Relaxed structures: Y2IrPdC

One point defect at a time was put into Y2IrPdC: Pd vacancy; Ir vacancy. The perfect cell has 40 atoms. Its lattice was held, and the atoms relaxed.

Y2IrPdC (P4/mmm), relaxed in r2SCAN+SOC:
{"group": "P4/mmm", "cell": {"a": 4.972, "c": 3.812}, "sites": [["C", "1b", 0, 0, 0.5], ["Ir", "1a", 0, 0, 0], ["Pd", "1c", 0.5, 0.5, 0], ["Y", "2e", 0, 0.5, 0.5]]}

A neutral Pd vacancy in Y2IrPdC (P4/mmm), 40-atom cell, relaxed in r2SCAN:
{"group": "I4/mmm", "cell": {"a": 9.943, "c": 15.26}, "sites": [["C", "16m", 0.2495, 0.2495, 0.3753], ["Ir", "8f", 0.25, 0.25, 0.25], ["Ir", "8h", 0.2494, 0.2494, 0.5], ["Pd", "2a", 0, 0, 0], ["Pd", "4c", 0, 0.5, 0], ["Pd", "4d", 0, 0.5, 0.25], ["Pd", "4e", 0, 0, 0.2536], ["Y", "16n", 0, 0.25, 0.1249], ["Y", "16n", 0, 0.2521, 0.3726]]}

A neutral Pd vacancy in Y2IrPdC (P4/mmm), 40-atom cell, relaxed in PBEsol:
{"group": "I4/mmm", "cell": {"a": 9.82, "c": 15.225}, "sites": [["C", "16m", 0.2496, 0.2496, 0.3753], ["Ir", "8f", 0.25, 0.25, 0.25], ["Ir", "8h", 0.2497, 0.2497, 0], ["Pd", "2a", 0, 0, 0], ["Pd", "4c", 0, 0.5, 0], ["Pd", "4d", 0, 0.5, 0.25], ["Pd", "4e", 0, 0, 0.2526], ["Y", "16n", 0, 0.2499, 0.1251], ["Y", "16n", 0, 0.252, 0.373]]}

A neutral Pd vacancy in Y2IrPdC (P4/mmm), 40-atom cell, relaxed in r2SCAN+SOC:
{"group": "I4/mmm", "cell": {"a": 9.944, "c": 15.248}, "sites": [["C", "16m", 0.2495, 0.2495, 0.1247], ["Ir", "8f", 0.25, 0.25, 0.25], ["Ir", "8h", 0.2494, 0.2494, 0], ["Pd", "2b", 0, 0, 0.5], ["Pd", "4c", 0, 0.5, 0], ["Pd", "4d", 0, 0.5, 0.25], ["Pd", "4e", 0, 0, 0.2465], ["Y", "16n", 0, 0.25, 0.3751], ["Y", "16n", 0, 0.252, 0.1273]]}

A neutral Ir vacancy in Y2IrPdC (P4/mmm), 40-atom cell, relaxed in r2SCAN:
{"group": "I4/mmm", "cell": {"a": 9.943, "c": 15.26}, "sites": [["C", "4e", 0, 0, 0.1247], ["C", "4e", 0, 0, 0.3752], ["C", "8g", 0, 0.5, 0.1249], ["Ir", "2b", 0, 0, 0.5], ["Ir", "4c", 0, 0.5, 0], ["Ir", "4d", 0, 0.5, 0.25], ["Ir", "4e", 0, 0, 0.2509], ["Pd", "8f", 0.25, 0.25, 0.25], ["Pd", "8h", 0.2407, 0.2407, 0.5], ["Y", "16n", 0, 0.2473, 0.1219], ["Y", "16n", 0, 0.2507, 0.3725]]}

A neutral Ir vacancy in Y2IrPdC (P4/mmm), 40-atom cell, relaxed in PBEsol:
{"group": "I4/mmm", "cell": {"a": 9.82, "c": 15.225}, "sites": [["C", "4e", 0, 0, 0.1233], ["C", "4e", 0, 0, 0.375], ["C", "8g", 0, 0.5, 0.1249], ["Ir", "2b", 0, 0, 0.5], ["Ir", "4c", 0, 0.5, 0], ["Ir", "4d", 0, 0.5, 0.25], ["Ir", "4e", 0, 0, 0.2501], ["Pd", "8f", 0.25, 0.25, 0.25], ["Pd", "8h", 0.239, 0.239, 0.5], ["Y", "16n", 0, 0.2474, 0.1218], ["Y", "16n", 0, 0.2506, 0.3721]]}

A neutral Ir vacancy in Y2IrPdC (P4/mmm), 40-atom cell, relaxed in r2SCAN+SOC:
{"group": "I4/mmm", "cell": {"a": 9.944, "c": 15.248}, "sites": [["C", "4e", 0, 0, 0.1246], ["C", "4e", 0, 0, 0.3752], ["C", "8g", 0, 0.5, 0.1249], ["Ir", "2b", 0, 0, 0.5], ["Ir", "4c", 0, 0.5, 0], ["Ir", "4d", 0, 0.5, 0.25], ["Ir", "4e", 0, 0, 0.2508], ["Pd", "8f", 0.25, 0.25, 0.25], ["Pd", "8h", 0.2407, 0.2407, 0.5], ["Y", "16n", 0, 0.2473, 0.122], ["Y", "16n", 0, 0.2505, 0.3726]]}
